Monoclinic Sr2Pb4TeSe5 from first principles

Sr2Pb4TeSe5 was built from SrSn2Te3 (P-3m1) by replacing Sn by Pb, then replacing 83.3% of the Te by Se in an ordered pattern.

How was it computed?
We optimised the atoms and lattice with plane-wave HSE06 in our DFT code, keeping the symmetry. We then ran GLLB-SC (GPAW) on the result. For comparison we relaxed it with r2SCAN (our DFT code) and the machine-learned potential MACE-MPA-0.

Computing times, on virtual CPUs of a shared AMD EPYC server
Method | k-points | One run
HSE06 (our DFT code) | 5×5×5 | 89 s on 8 CPUs
r2SCAN (our DFT code) | 5×5×5 | 3.4 min on 2 CPUs
GLLB-SC (GPAW) | 5×5×5 | not given
HISS (our DFT code) | 4×4×4 | 3 min on 6 CPUs
MACE-MPA-0 | n/a | under 1 s on 1 CPU
One run is the wall time to compute the 12-atom cell from scratch, at fixed geometry with those k-points, plus any analysis of its bands, orbitals and charges, which differs between methods. Semilocal runs correct the energies, forces and stresses of HISS (our DFT code) for a coarse k-mesh, and a single run's time leaves them out.

Spin-orbit coupling is left out of the properties listed below, though the crystal holds Pb and Te.

Where are the atoms?
data_Sr2Pb4TeSe5
_symmetry_space_group_name_H-M 'C2/m'
_symmetry_Int_Tables_number 12
_cell_length_a 23.078
_cell_length_b 4.434
_cell_length_c 7.68
_cell_angle_alpha 90
_cell_angle_beta 109.41
_cell_angle_gamma 90
loop_
_atom_site_label
_atom_site_fract_x
_atom_site_fract_y
_atom_site_fract_z
Sr1 0.2515 0 0.2476
Pb1 0.0872 0 0.4115
Pb2 0.4159 0 0.0734
Se1 0 0 0
Te1 0 0.5 0.5
Se2 0.1654 0 0.8339
Se3 0.3303 0 0.6652

Sr has 6 Se at 3.12 to 3.14 Å.

What does the calculation predict?
Band gap (eV): HSE06 gives 1.52, r2SCAN gives 1.35, GLLB-SC gives 1.96
Formation energy (eV/atom): HSE06 gives −1.115, r2SCAN gives −1.198, MACE-MPA-0 gives −1.031
Volume per atom (Å³): HSE06 gives 30.88, r2SCAN gives 30.99, MACE-MPA-0 gives 31.66
Bulk modulus (GPa): MACE-MPA-0 gives 41
Harmonic-mean electron mass (m_e): r2SCAN gives 0.228
Harmonic-mean hole mass (m_e): r2SCAN gives 0.29

In HSE06 the gap is direct in this ordered cell.

What is known of its stability?
At 0 K, MACE-MPA-0 finds no imaginary vibration in a supercell of 24 atoms.